Relaxed structures: Ga3Al2AsSb4

In Ga3Al2AsSb4, a fraction x of the Al atoms was replaced by In. Every composition used one cell of 10 atoms with 2 of these sites, and the atoms and the lattice relaxed.

Ga3Al2AsSb4 (Cm), relaxed in r2SCAN (VASP):
{"group": "Cm", "cell": {"a": 14.2, "b": 4.285, "c": 10.492, "beta": 119.6}, "sites": [["Al", "2a", 0.1899, 0, 0.7823], ["Al", "2a", 0.498, 0.5, 0.0023], ["As", "2a", 0.101, 0.5, 0.6512], ["Ga", "2a", 0.1025, 0.5, 0.4159], ["Ga", "2a", 0.2982, 0.5, 0.198], ["Ga", "2a", 0.4106, 0, 0.6007], ["Sb", "2a", 0.0025, 0, 0.2596], ["Sb", "2a", 0.1978, 0, 0.0426], ["Sb", "2a", 0.3027, 0.5, 0.4529], ["Sb", "2a", 0.3966, 0, 0.8445]]}

Ga3Al2AsSb4 (Cm), relaxed in PBE (CP2K):
{"group": "Cm", "cell": {"a": 14.394, "b": 4.347, "c": 10.63, "beta": 119.6}, "sites": [["Al", "2a", 0.1908, 0, 0.7835], ["Al", "2a", 0.4978, 0.5, 0.0019], ["As", "2a", 0.1022, 0.5, 0.6519], ["Ga", "2a", 0.1016, 0.5, 0.414], ["Ga", "2a", 0.2975, 0.5, 0.1979], ["Ga", "2a", 0.4115, 0, 0.6014], ["Sb", "2a", 0.0017, 0, 0.2579], ["Sb", "2a", 0.1969, 0, 0.0419], ["Sb", "2a", 0.3029, 0.5, 0.4537], ["Sb", "2a", 0.3971, 0, 0.8459]]}

Ga3AlInAsSb4 (Cm), relaxed in PBEsol (VASP):
{"group": "Cm", "cell": {"a": 14.293, "b": 4.322, "c": 10.592, "beta": 119.57}, "sites": [["Al", "2a", 0.3124, 0.5, 0.2196], ["As", "2a", 0.4009, 0, 0.3468], ["Ga", "2a", 0.0921, 0.5, 0.4068], ["Ga", "2a", 0.1999, 0, 0.8001], ["Ga", "2a", 0.3953, 0, 0.5772], ["In", "2a", 0.0013, 0, 0.9959], ["Sb", "2a", 0.1113, 0.5, 0.1709], ["Sb", "2a", 0.1992, 0, 0.5501], ["Sb", "2a", 0.2927, 0.5, 0.9551], ["Sb", "2a", 0.4949, 0.5, 0.7275]]}

Ga3AlInAsSb4 (Cm), relaxed in PBE (CP2K):
{"group": "Cm", "cell": {"a": 14.571, "b": 4.398, "c": 10.794, "beta": 119.56}, "sites": [["Al", "2a", 0.1875, 0, 0.7805], ["As", "2a", 0.0996, 0.5, 0.6541], ["Ga", "2a", 0.1055, 0.5, 0.4236], ["Ga", "2a", 0.3002, 0.5, 0.1977], ["Ga", "2a", 0.4085, 0, 0.5957], ["In", "2a", 0.4983, 0.5, 0.0038], ["Sb", "2a", 0.0054, 0, 0.2726], ["Sb", "2a", 0.2061, 0, 0.0428], ["Sb", "2a", 0.3015, 0.5, 0.4494], ["Sb", "2a", 0.3875, 0, 0.8299]]}

Ga3In2AsSb4 (Cm), relaxed in PBEsol (VASP):
{"group": "Cm", "cell": {"a": 14.456, "b": 4.381, "c": 10.723, "beta": 119.33}, "sites": [["As", "2a", 0.0901, 0.5, 0.6374], ["Ga", "2a", 0.1012, 0.5, 0.4145], ["Ga", "2a", 0.3024, 0.5, 0.2074], ["Ga", "2a", 0.4047, 0, 0.5902], ["In", "2a", 0.0013, 0, 0.0059], ["In", "2a", 0.1889, 0, 0.7821], ["Sb", "2a", 0.0033, 0, 0.269], ["Sb", "2a", 0.2106, 0, 0.0584], ["Sb", "2a", 0.2989, 0.5, 0.4522], ["Sb", "2a", 0.3986, 0, 0.8329]]}
